Relaxed structures: CaPbHf2O6

In CaPbHf2O6, every Hf atom was replaced by Ti, Zr or Nb. Each began in the structure of CaPbHf2O6, and the atoms and the lattice relaxed within its symmetry.

CaPbHf2O6 (P4/mmm), unstable to distortion according to a learned potential, relaxed in PBEsol (VASP):
{"group": "P4/mmm", "cell": {"a": 4.082, "c": 8.172}, "sites": [["Ca", "1b", 0, 0, 0.5], ["Hf", "2h", 0.5, 0.5, 0.253], ["O", "1c", 0.5, 0.5, 0], ["O", "1d", 0.5, 0.5, 0.5], ["O", "4i", 0, 0.5, 0.2599], ["Pb", "1a", 0, 0, 0]]}

CaPbTi2O6 (P4/mmm), unstable to distortion according to a learned potential, relaxed in PBEsol (VASP):
{"group": "P4/mmm", "cell": {"a": 3.881, "c": 7.773}, "sites": [["Ca", "1b", 0, 0, 0.5], ["O", "1c", 0.5, 0.5, 0], ["O", "1d", 0.5, 0.5, 0.5], ["O", "4i", 0, 0.5, 0.2609], ["Pb", "1a", 0, 0, 0], ["Ti", "2h", 0.5, 0.5, 0.255]]}

CaPbTi2O6 (P4/mmm), held on the lattice of CaPbHf2O6, relaxed in PBEsol (VASP):
{"group": "P4/mmm", "cell": {"a": 4.082, "c": 8.172}, "sites": [["Ca", "1b", 0, 0, 0.5], ["O", "1c", 0.5, 0.5, 0], ["O", "1d", 0.5, 0.5, 0.5], ["O", "4i", 0, 0.5, 0.2612], ["Pb", "1a", 0, 0, 0], ["Ti", "2h", 0.5, 0.5, 0.257]]}
